Crystal record: Mg4P2BrCl (I-4)

Mg4P2BrCl was built from Zn2PBr (I-42d) by replacing 50% of the Br by Cl in an ordered pattern, then replacing Zn by Mg.

Method
Structure relaxed by r2SCAN in the program VASP. Also run on that structure: the hybrid HSE06 (VASP). Relaxed separately: PBEsol (VASP) and the machine-learned potential MACE-MPA-0.

Computing times, on virtual CPUs of a shared AMD EPYC server
Method | k-points | One run
r2SCAN (VASP) | 10×10×10 | 3.6 min on 12 CPUs
PBEsol (VASP) | 10×10×10 | 3 min on 2 CPUs
HSE06 (VASP) | 5×5×5 | 11 min on 16 CPUs
MACE-MPA-0 | n/a | under 1 s on 1 CPU
One run is the wall time to compute the 8-atom cell from scratch, at fixed geometry with those k-points, plus any analysis of its bands, orbitals and charges, which differs between methods.

The formation energy's elemental references include the Br2 molecule and orthorhombic P.

Structure
data_Mg4P2BrCl
_symmetry_space_group_name_H-M 'I-4'
_symmetry_Int_Tables_number 82
_cell_length_a 5.819
_cell_length_b 5.819
_cell_length_c 12.22
_cell_angle_alpha 90
_cell_angle_beta 90
_cell_angle_gamma 90
loop_
_atom_site_label
_atom_site_fract_x
_atom_site_fract_y
_atom_site_fract_z
P1 0 0.5 0.25
P2 0 0 0
Mg1 0.257 0.2934 0.3722
Cl1 0.5 0 0.25
Br1 0 0 0.5

Mg has 1 Br at 2.75, 1 Cl at 2.67 and 2 P at 2.43 Å.

Properties
Property | r2SCAN | HSE06 | PBEsol | MACE-MPA-0
Band gap (eV) | 2.34 | 2.66 | 1.69 | n/a
Formation energy (eV/atom) | −1.073 | n/a | −0.885 | −0.944
Volume per atom (Å³) | 25.86 | n/a | 25.77 | 26.55
Bulk modulus (GPa) | n/a | n/a | n/a | 28

In r2SCAN the gap is indirect; the valence edge is mainly P p; the conduction edge is mainly P s and Mg s.

Stability
At 0 K, MACE-MPA-0 finds no imaginary vibration in a supercell of 64 atoms.